Crystal record: Ni5Pb (R32)

This crystal was derived from Pd5Sn (R32) by replacing Sn by Pb, then replacing Pd by Ni.

How was it computed?
The DFT code relaxed the cell in PBEsol, with the DFT code's soft PAW datasets, plane waves to 420 eV, Gaussian smearing of 0.1 eV. A copy was also relaxed with the hybrid HSE06 and the machine-learned potential MACE-MPA-0.

Computing times, on virtual CPUs of a shared AMD EPYC server
Method | k-points | One run
PBEsol | 9×9×9 | 86 s on 1 CPU
HSE06 | 7×7×7 | 3.1 min on 8 CPUs
MACE-MPA-0 | n/a | under 1 s on 1 CPU
PBEsol+DMFT (w2dynamics) | 12×12×12 | not given
One run is the wall time to compute the 6-atom cell from scratch, at fixed geometry with those k-points, plus any analysis of its bands, orbitals and charges, which differs between methods. DMFT's k-points and times are for primitive cells, which can have fewer atoms, and one run covers its bands and all the iterations of its loop.

HSE06 tends to make a metal's bands too wide and its moments too large, so a GGA is often nearer to measurement. The spins were started parallel, and another order may lie lower.

Where are the atoms?
The crystal is trigonal (R32). Its primitive cell in JSON:
{"lattice_angstrom": [[2.2354, 1.2906, 4.2416], [-2.2354, 1.2906, 4.2416], [0.0, -2.5812, 4.2416]], "species": ["Ni", "Ni", "Ni", "Ni", "Ni", "Pb"], "fractional": [[0.168, 0.168, 0.168], [0.832, 0.832, 0.832], [0.6812, 0.3188, 0.0], [0.0, 0.6812, 0.3188], [0.3188, 0.0, 0.6812], [0.5, 0.5, 0.5]]}

What does the calculation predict?
Property | PBEsol | HSE06 | MACE-MPA-0
Formation energy (eV/atom) | 0.166 | n/a | 0.176
Spin moment per atom (μB) | 0.08 | 0.52 | n/a
Volume per atom (Å³) | 12.24 | n/a | 12.80
Bulk modulus (GPa) | 185 | n/a | 153

It has no band gap in PBEsol, and the states at the Fermi level are mainly Ni d. It has none in HSE06 either. r2SCAN in a DFT program has no result, as its electronic state failed the program's own checks. Dynamical mean-field theory (PBEsol+DMFT in w2dynamics; U = 8.5 eV and J = 0.93 eV on Ni d) describes the paramagnet at 600 K. Such results depend on U and J. The paramagnet is a Fermi liquid. It has a mass enhancement of 2.0 and no large unscreened d moment.

What is known of its stability?
At 0 K, PBEsol finds no imaginary vibration at the zone centre, though HSE06 finds it unstable, with imaginary vibration at the zone centre (down to 326i cm⁻¹). In PBEsol it is unstable against its elements.